Trigonal SnReSTe3 from first principles

This crystal was built from MoReSTe3 (P3m1; itself made from MoTe2 by substitution) by replacing Mo by Sn.

We optimised the atoms and lattice with plane-wave r2SCAN+rVV10 in VASP, keeping the symmetry. For comparison we relaxed it with rev-vdW-DF2 (VASP).

Computing times, on virtual CPUs of a shared Intel Xeon server
Method | k-points | One run
r2SCAN+rVV10 (VASP) | 12×12×3 | 4.9 min on 2 CPUs
rev-vdW-DF2 (VASP) | 12×12×3 | 2.9 min on 1 CPU
One run is the wall time to compute the 6-atom cell from scratch, at fixed geometry with those k-points, plus any analysis of its bands, orbitals and charges, which differs between methods.

The cell's proportions changed by 25% as it relaxed. A machine-learned potential finds that this structure, once disturbed, distorts and gains at least 81 meV per atom. The formation energy's elemental references include the S8 molecule. The density of states is a broadened average over interpolated bands, and can be 20% or more from the value at the Fermi level itself.

The crystal is trigonal (P3m1). Its primitive cell in fractional coordinates:
a, b, c = 3.291, 3.291, 15.987 Å; α, β, γ = 90°, 90°, 120°
S 0.6667 0.3333 0.3555
Sn 0.6667 0.3333 0.7406
Te 0.3333 0.6667 0.5656
Te 0.6667 0.3333 0.1415
Te 0.3333 0.6667 0.9296
Re 0.3333 0.6667 0.2672

Property | Method and value
Formation energy (eV/atom) | r2SCAN+rVV10 gives 0.077, rev-vdW-DF2 gives 0.023
Volume per atom (Å³) | r2SCAN+rVV10 gives 24.99, rev-vdW-DF2 gives 24.85
Density of states at E_F (states/eV per atom) | r2SCAN+rVV10 gives 0.61, rev-vdW-DF2 gives 0.63

It has no band gap in r2SCAN+rVV10, and the states at the Fermi level are mainly Re d and Te p.

In r2SCAN+rVV10 it is unstable against its elements.